Trigonal Ba4CrRe2O12 from first principles

The starting structure is that of Ba4CoRe2O12 (R-3m), with Co replaced by Cr.

Method
VASP relaxed the atoms and the lattice in PBE+U, with PBE PAW potentials (O, Cr_pv, Ba_sv_GW, Re), a 520 eV cutoff, Gaussian smearing of 0.05 eV, U = 3.7 eV on Cr d and 5×5×5 k-points along the computed cell's own vectors. r2SCAN was run once at that geometry, with no U, from the same starting spins. Its potential for Cr has the 3p shell in the core. The spins are collinear and spin–orbit coupling is left out, so no moment has an orbital part. An atom's moment is the part within a sphere round it, so the atoms' moments needn't add up to the cell's. In a test, such moments on V to Ni lay typically 0.2 to 0.4 μB from measured ordered moments.

Computing times, on virtual CPUs of a shared Intel Xeon server
Method | k-points | Work | Runs | Total CPU time
PBE+U (VASP) | 5×5×5 | 1 cell of 19 atoms, relaxed | 5 | 4.9 h
r2SCAN (VASP) | 5×5×5 | 1 cell of 19 atoms, fixed geometry | 1 | 2.3 h
A total includes any relaxation, mostly from another method's geometry, and further runs for band edges, spin states, other properties or references, whose cells and meshes can differ.

In a metal, r2SCAN tends to overstate moments. The PBE+U formation energy is against the pure elements, each relaxed by the same method but with no U on Cr. It includes the fitted corrections of Wang et al. (2021) that the Materials Project uses: −0.687 eV for each O and −1.999 eV for each Cr. In a test on known compounds, such values lay typically 0.05 eV per atom from measured enthalpies, and over 0.18 in one case of ten. It doesn't show whether the crystal is stable against other compounds.

Structure
The crystal is trigonal (R-3m). Its 19-atom cell in JSON:
{"lattice_angstrom": [[5.7277, 0.0, 0.0], [-2.8639, -4.9603, 0.0], [0.0, 3.3069, -9.3386]], "species": ["O", "O", "O", "O", "O", "O", "O", "O", "O", "O", "O", "O", "Cr", "Ba", "Ba", "Ba", "Ba", "Re", "Re"], "fractional": [[0.7882, 0.5764, 0.8752], [0.7882, 0.0869, 0.8752], [0.2987, 0.0869, 0.8752], [0.2118, 0.4236, 0.1248], [0.2118, 0.9131, 0.1248], [0.7013, 0.9131, 0.1248], [0.6111, 0.2222, 0.3598], [0.6111, 0.7487, 0.3598], [0.1376, 0.7487, 0.3598], [0.3889, 0.7778, 0.6402], [0.3889, 0.2513, 0.6402], [0.8624, 0.2513, 0.6402], [0.0, 0.0, 0.0], [0.2911, 0.5822, 0.8733], [0.7089, 0.4178, 0.1267], [0.1316, 0.2633, 0.3949], [0.8684, 0.7367, 0.6051], [0.4178, 0.8356, 0.2534], [0.5822, 0.1644, 0.7466]]}

Spin moments in μB, in the same order of atoms:
PBE+U: 0.00 0.00 0.00 0.00 0.00 0.00 −0.01 −0.01 −0.01 −0.01 −0.01 −0.01 2.82 0.00 0.00 0.00 0.00 −0.35 −0.35
r2SCAN: 0.01 0.01 0.01 0.01 0.01 0.01 −0.01 −0.01 −0.01 −0.01 −0.01 −0.01 2.70 0.00 0.00 0.00 0.00 −0.36 −0.36

Results
Net spin moment of the 19-atom cell: PBE+U gives 2.00 μB, r2SCAN gives 2.00 μB
Formation energy: PBE+U gives −2.740 eV/atom
Volume: PBE+U gives 13.96 Å³ per atom

In PBE+U the state given has antiparallel spins that don't cancel, and no gap or one of under 0.1 eV. Its spins started with sizes of 4 μB on Cr and 1 μB on Re. The crystal was first relaxed from a start with parallel spins, and two other patterns of signs were then tried at that geometry. Both ended with much the same moments as the first. An order that wasn't tried may lie lower. The relaxation kept the symmetry of the atoms and their starting spins. Any distortions of under 0.02 Å were then averaged out.